Relaxed structures: Pb5S4Se

In Pb5S4Se, every Pb atom was replaced by Zn, Ge, Cd or Sn. Each began in the structure of Pb5S4Se, and the atoms and the lattice relaxed within its symmetry.

Zn5S4Se (Immm), unstable to distortion according to a learned potential, relaxed in PBE (VASP):
{"group": "Immm", "cell": {"a": 3.631, "b": 5.178, "c": 18.297}, "sites": [["S", "4j", 0, 0.5, 0.2022], ["S", "4j", 0, 0.5, 0.3985], ["Se", "2d", 0, 0.5, 0], ["Zn", "2a", 0, 0, 0], ["Zn", "4i", 0, 0, 0.1971], ["Zn", "4i", 0, 0, 0.3921]]}

Sn5S4Se (Immm), held on the lattice of Pb5S4Se, relaxed in PBE (VASP):
{"group": "Immm", "cell": {"a": 4.274, "b": 6.055, "c": 21.385}, "sites": [["S", "4j", 0, 0.5, 0.2013], ["S", "4j", 0, 0.5, 0.3991], ["Se", "2d", 0, 0.5, 0], ["Sn", "2a", 0, 0, 0], ["Sn", "4i", 0, 0, 0.1989], ["Sn", "4i", 0, 0, 0.3956]]}
